Orthorhombic Eu2Co4AsP3 from first principles

Eu2Co4AsP3 was built from EuPd2P2 (I4/mmm) by replacing 25% of the P by As in an ordered pattern, then replacing Pd by Co.

Method
Structure relaxed by PBEsol in our DFT code. Relaxed separately: the hybrid HSE06 (our DFT code) and the machine-learned potential PET-OMat-S.

Computing times, on virtual CPUs of a shared AMD EPYC server
Method | k-points | One run
PBEsol (our DFT code) | 6×6×5 | 1.7 min on 1 CPU
r2SCAN (our DFT code) | 6×6×5 | 1.9 min on 1 CPU
HSEsol (our DFT code) | 6×6×5 | 90 s on 12 CPUs
HSE06 (our DFT code) | 6×6×5 | 86 s on 12 CPUs
PET-OMat-S | n/a | under 1 s on 1 CPU
One run is the wall time to compute the 10-atom cell from scratch, at fixed geometry with those k-points, plus any analysis of its bands, orbitals and charges, which differs between methods.

The formation energy's elemental references include orthorhombic P. PBEsol: Without U the 4f levels lie too near the Fermi level. HSE06: An open 4f shell can settle in one of several states, which need not be the lowest. HSE06 tends to make a metal's bands too wide and its moments too large, so a GGA is often nearer to measurement. The density of states is a broadened average over interpolated bands, and can be 20% or more from the value at the Fermi level itself. Bulk Eu2Co4AsP3 was computed with parallel spins. At its relaxed geometry under PBEsol, the lower of two antiparallel starts ends within 15 meV per magnetic atom, so the true order is left open.

Properties
Property | PBEsol | HSE06 | PET-OMat-S
Formation energy (eV/atom) | −0.955 | −0.711 | −0.862
Spin moment per atom (μB) | 1.61 | 1.79 | n/a
Volume per atom (Å³) | 14.53 | 15.62 | 15.83
Bulk modulus (GPa) | 108 | n/a | 65
Density of states at E_F (states/eV per atom) | 1.13 | 0.29 | n/a
Shear modulus (GPa) | 77 | n/a | 28

It has no band gap in PBEsol, and the states at the Fermi level are mainly Eu f and Co d. It has none in HSEsol or HSE06 either. The hybrid HSE06 in the program VASP has no result, as it failed a test of convergence.

Stability
At 0 K, PBEsol finds no imaginary vibration at the zone centre.

Structure
Orthorhombic, Amm2 (No. 38), with a = 5.444 Å, b = 5.433 Å, c = 9.824 Å
As 2b (1/2, 0, 0.128)
P 2a (0, 0, 0.635), 2a (0, 0, 0.367), 2b (1/2, 0, 0.860)
Co 8f (0.243, 0.254, 0.253)
Eu 2a (0, 0, 0.999), 2b (1/2, 0, 0.499)